Relaxed structures: PbCdSSe

One point defect at a time was put into PbCdSSe: Se vacancy; O interstitial. The perfect cell has 28 atoms. Its lattice was held, and the atoms relaxed.

A neutral Se vacancy in PbCdSSe (R3m), 28-atom cell, relaxed in PBEsol (VASP):
{"group": "R3", "cell": {"a": 10.786, "c": 19.926}, "sites": [["Cd", "3a", 0, 0, 0.0017], ["Cd", "9b", 0.0428, 0.805, 0.6691], ["Cd", "9b", 0.1328, 0.4159, 0.0092], ["Pb", "3a", 0, 0, 0.4961], ["Pb", "9b", 0.0455, 0.8372, 0.1704], ["Pb", "9b", 0.1483, 0.427, 0.4955], ["S", "3a", 0, 0, 0.7393], ["S", "9b", 0.0502, 0.8184, 0.4002], ["S", "9b", 0.1519, 0.4285, 0.7431], ["Se", "9b", 0.0561, 0.8135, 0.9238], ["Se", "9b", 0.139, 0.4297, 0.2571]]}

A neutral O interstitial in PbCdSSe (R3m), 28-atom cell, relaxed in PBEsol (VASP):
29
Lattice="2.0384 5.8842 -6.6419 4.0767 -4.7074 -6.6419 -6.1151 -1.1768 -6.6419" pbc="T T T"
S -0.028 0.032 -14.703
Cd 0.075 -2.321 -13.33
Cd 2.046 1.057 -13.288
Cd -1.984 1.246 -13.306
Se 4.031 2.347 -11.901
Se 0.001 -4.653 -11.695
Se 2.088 -1.182 -11.732
Se -1.904 -1.149 -11.723
Se -4.024 2.38 -11.738
Se -0.01 2.354 -11.62
Pb -2.15 -3.544 -9.96
Pb 4.13 0.03 -9.873
Pb 2.091 3.566 -9.879
Pb 2.182 -3.502 -9.83
Pb -3.976 0.038 -9.847
Pb 0.12 0.068 -9.796
Pb -2.001 3.566 -9.844
O 1.003 -1.87 -8.303
S -4.045 -2.305 -8.053
S 4.219 -2.329 -8.135
S -1.985 1.223 -8.054
S 2.128 1.274 -8.099
S 0.067 4.713 -8.112
S -0.438 -2.577 -7.932
Cd -6.066 -1.148 -6.67
Cd 0.076 2.397 -6.675
Cd 2.258 -1.06 -6.572
Cd -2.075 -1.05 -6.554
Se 0.092 0.045 -5.144
